Relaxed structures: WCl4

In WCl4, one Cl atom in 24 (site 1 of 3) was replaced by Br or Te. All runs used one cell of 30 atoms, in which the atoms and the lattice relaxed.

WCl4 (C2/m), relaxed in r2SCAN+rVV10:
{"group": "C2/m", "cell": {"a": 11.729, "b": 6.435, "c": 8.111, "beta": 131.32}, "sites": [["Cl", "4i", 0.1844, 0.5, 0.1547], ["Cl", "4i", 0.221, 0, 0.1851], ["Cl", "8j", 0.0285, 0.2384, 0.3067], ["W", "4g", 0, 0.204, 0]]}

WCl4 (C2/m), relaxed in rVV10:
{"group": "C2/m", "cell": {"a": 11.722, "b": 6.524, "c": 8.123, "beta": 131.45}, "sites": [["Cl", "4i", 0.188, 0.5, 0.1584], ["Cl", "4i", 0.2245, 0, 0.1888], ["Cl", "8j", 0.0283, 0.2385, 0.3098], ["W", "4g", 0, 0.2052, 0]]}

Br substituting for Cl (site 1 of 3) in WCl4 (C2/m), 1 in 24, relaxed in r2SCAN+rVV10:
30
Lattice="-5.2917 0 6.1469 6.4983 0 6.0516 -5.895 9.6746 0.0476" pbc="T T T"
Cl -4.571 6.431 0.973
Cl -1.318 1.545 1.867
Cl -1.309 4.919 1.869
Cl 1.927 1.696 4.235
Cl -4.018 1.544 4.259
Cl -4.009 4.912 4.263
Cl -3.968 7.979 4.282
Cl 4.885 0 4.94
Cl -1.011 3.208 4.98
Cl -6.906 6.467 5.028
Cl -0.72 0 5.158
Cl -0.753 6.438 5.161
W -5.3 1.322 6.146
W 0.609 1.908 6.097
W 0.594 4.534 6.094
W -5.301 5.14 6.141
W -5.286 7.766 6.144
W 0.595 8.352 6.098
Cl 1.954 0 7.03
Cl -3.968 3.244 7.072
Cl 2.21 3.231 7.212
Br -3.57 0 7.346
Cl -3.685 6.444 7.259
Cl -0.666 1.687 7.99
Cl -0.706 4.755 7.968
Cl -6.561 7.988 8.037
Cl -0.715 8.129 7.966
Cl -3.406 4.763 10.363
Cl -3.415 8.131 10.358
Cl -0.149 3.237 11.26

Br substituting for Cl (site 1 of 3) in WCl4 (C2/m), 1 in 24, relaxed in rVV10:
30
Lattice="-5.3003 0 6.1552 6.4788 0 6.0338 -5.8896 9.8102 0.0607" pbc="T T T"
Cl -4.547 6.522 1.004
Cl -1.341 1.567 1.89
Cl -1.33 4.989 1.891
Cl -4.007 1.565 4.245
Cl 1.938 1.722 4.209
Cl -3.996 4.98 4.249
Cl -3.952 8.088 4.269
Cl 4.847 0 4.905
Cl -1.043 3.252 4.956
Cl -6.932 6.558 5.017
Cl -0.753 0 5.133
Cl -0.788 6.526 5.138
W 0.595 1.928 6.091
W 0.579 4.606 6.088
W -5.311 5.204 6.149
W 0.58 8.462 6.094
W -5.309 1.348 6.155
W -5.294 7.882 6.151
Cl 1.96 0 7.042
Cl -3.958 3.288 7.099
Cl 2.214 3.277 7.224
Cl -3.676 6.533 7.285
Br -3.559 0 7.377
Cl -0.699 1.712 8.008
Cl -0.741 4.821 7.986
Cl -0.752 8.243 7.984
Cl -6.588 8.098 8.069
Cl -3.407 4.831 10.344
Cl -3.418 8.246 10.34
Cl -0.199 3.284 11.233

Te substituting for Cl (site 1 of 3) in WCl4 (C2/m), 1 in 24, spin-polarized, relaxed in r2SCAN+rVV10:
30
Lattice="-5.2965 0 6.1155 6.5874 0 6.0925 -5.942 9.7788 0.0115" pbc="T T T"
Cl -4.636 6.461 0.936
Cl -1.429 1.614 1.79
Cl -1.288 5.011 1.882
Cl -4.14 1.607 4.18
Cl -3.985 4.986 4.249
Cl 2.011 1.72 4.252
Cl -3.931 8.059 4.264
Cl 5.011 0 5.017
Cl -0.969 3.196 4.977
Cl -6.91 6.582 4.989
Cl -0.665 0 5.156
Cl -0.719 6.403 5.167
W 0.663 1.922 6.099
W 0.624 4.551 6.087
W -5.318 5.228 6.099
W -5.279 7.856 6.11
W 0.67 8.402 6.14
W -5.272 1.377 6.152
Cl 2.009 0 7.022
Cl -3.991 3.318 7.04
Cl 2.258 3.26 7.208
Cl -3.684 6.519 7.219
Te -3.477 0 7.416
Cl -0.784 8.165 7.894
Cl -0.578 1.702 8.01
Cl -0.643 4.768 7.986
Cl -6.52 8.077 8.022
Cl -3.495 8.172 10.284
Cl -3.34 4.793 10.353
Cl -0.074 3.376 11.271

Te substituting for Cl (site 1 of 3) in WCl4 (C2/m), 1 in 24, spin-polarized, relaxed in rVV10:
30
Lattice="-5.3077 0 6.1283 6.5491 0 6.06 -5.9284 9.9161 0.0341" pbc="T T T"
Cl -4.603 6.553 0.975
Cl -1.444 1.637 1.82
Cl -1.312 5.08 1.901
Cl -4.128 1.627 4.177
Cl 2.009 1.751 4.218
Cl -3.981 5.051 4.233
Cl -3.919 8.165 4.252
Cl -1.014 3.242 4.948
Cl 4.952 0 4.972
Cl -6.942 6.675 4.982
Cl -0.715 0 5.13
Cl -0.768 6.493 5.14
W 0.637 1.944 6.084
W 0.597 4.627 6.074
W -5.331 5.289 6.108
W -5.292 7.972 6.119
W 0.645 8.52 6.135
W -5.283 1.396 6.169
Cl 2.003 0 7.023
Cl -3.982 3.363 7.069
Cl 2.25 3.31 7.21
Cl -3.678 6.607 7.244
Te -3.463 0 7.458
Cl -0.823 8.279 7.915
Cl -0.615 1.731 8.026
Cl -0.691 4.836 7.995
Cl -6.543 8.185 8.06
Cl -3.36 4.865 10.327
Cl -3.507 8.289 10.271
Cl -0.147 3.423 11.234
